Trigonal K2AgIrCl6 from first principles

This crystal was derived from Cs2NaIrCl6 (P-3m1) by replacing Na by Ag, then replacing Cs by K.

HSE06: hybrid DFT (our DFT code), gave the structure
r2SCAN: meta-GGA DFT (our DFT code), relaxed for itself
PET-OMat-S: machine-learned potential, relaxed for itself
SCAN: meta-GGA DFT (VASP), at the HSE06 geometry

Computing times, on virtual CPUs of a shared AMD EPYC server
Method | k-points | One run
HSE06 (our DFT code) | 4×4×4 | 59 s on 2 CPUs
r2SCAN (our DFT code) | 4×4×4 | 44 s on 1 CPU
SCAN (VASP) | 4×4×4 | not given
M06-HF (VASP) | 2×2×2 | not given
HSE06+BSE (VASP) | 4×4×4 | not given
PET-OMat-S | n/a | under 1 s on 1 CPU
One run is the wall time to compute the 10-atom cell from scratch, at fixed geometry with those k-points, plus any analysis of its bands, orbitals and charges, which differs between methods. The time of a method with +BSE in its name includes its semilocal bands and screening, but not the run whose gap it borrows.

Spin-orbit coupling is left out of the properties listed below, though the crystal holds Ir. A review of the runs doubts the band gap from M06-HF (VASP), as the step to a band edge, which was taken from another method's bands, may not hold here.

{"space_group": "P-3m1 (No. 164)", "abc_angstrom": [6.978, 6.978, 6.878], "angles": [90, 90, 120], "sites": [["Ag", "1a", 0, 0, 0], ["Cl", "6i", 0.1568, 0.3137, 0.2971], ["K", "2d", 0.6667, 0.3333, 0.3463], ["Ir", "1b", 0, 0, 0.5]]}

Property | Method and value
Band gap (eV) | HSE06 gives 3.48, r2SCAN gives 2.18, SCAN gives 2.35
Formation energy (eV/atom) | HSE06 gives −1.252, r2SCAN gives −1.318, PET-OMat-S gives −1.250
Volume per atom (Å³) | HSE06 gives 29.00, r2SCAN gives 27.84, PET-OMat-S gives 29.48
Bulk modulus (GPa) | PET-OMat-S gives 11
Harmonic-mean electron mass (m_e) | r2SCAN gives 1.212, SCAN gives 1.264
Harmonic-mean hole mass (m_e) | r2SCAN gives 1.93, SCAN gives 2.00

In HSE06 the gap is indirect. M06-HF typically makes a semiconductor's gap 4.5 eV too wide. The hybrid M06-HF in the program VASP disagrees on the band gap, giving 9.22 eV. TASK in the program GPAW has no result, as it didn't converge within the allowed steps. Excitons were added by the Bethe-Salpeter equation (HSE06+BSE, in VASP), on r2SCAN bands moved rigidly to the gap of HSE06. In tests, such excitons' binding energies lay 10 to 90% above those of published calculations. The ions are held still. In a polar crystal their screening weakens the real binding, at times severalfold if it is well under 1 eV. In HSE06+BSE, the lowest direct exciton's binding energy is 2.74 eV. The binding energy counts from the smallest direct gap, and that exciton is dark or weak.

At 0 K, HSE06 finds it unstable, with imaginary vibration at the zone centre (down to 38i cm⁻¹).